Crystal record: TiSnS4 (Pc)

TiSnS4 was modelled from ZrSnS4 (Pc; itself made from ZrO2 by substitution) by replacing Zr by Ti.

Method
We optimised the atoms and lattice with plane-wave PBEsol in GPAW, keeping the symmetry. For comparison we relaxed it with the machine-learned potential SevenNet-l3i5 and PBE (VASP).

Computing times, on virtual CPUs of a shared server
Method | k-points | One run
PBEsol (GPAW) | 4×4×4 | 3.3 min on 4 CPUs
PBE (VASP) | 4×4×4 | not given
SevenNet-l3i5 | n/a | under 1 s on 1 CPU
One run is the wall time to compute the 12-atom cell from scratch, at fixed geometry with those k-points, plus any analysis of its bands, orbitals and charges, which differs between methods.

The formation energy's elemental references include the S8 molecule.

Structure
The crystal is monoclinic, Pc (No. 7), with a = 5.937 Å, b = 6.305 Å, c = 6.153 Å, β = 98.2°. Its sites are S 2a (0.086, 0.159, 0.294), 2a (0.583, 0.045, 0.997), 2a (0.462, 0.503, 0.023), 2a (0.883, 0.629, 0.186); Ti 2a (0.715, 0.301, 0.301); Sn 2a (0.272, 0.194, 0.699). Ti has 7 S at 2.38 to 2.67 Å; Sn has 7 S at 2.54 to 2.90 Å.

Stability
At 0 K, SevenNet-l3i5 finds no imaginary vibration at the zone centre.

Properties
Band gap (eV): PBEsol gives 0.00, PBE gives 0.46
Formation energy (eV/atom): PBEsol gives −0.732, SevenNet-l3i5 gives −0.633
Volume per atom (Å³): PBEsol gives 19.00, SevenNet-l3i5 gives 19.81, PBE gives 21.40
Bulk modulus (GPa): SevenNet-l3i5 gives 54

It has no band gap in PBEsol.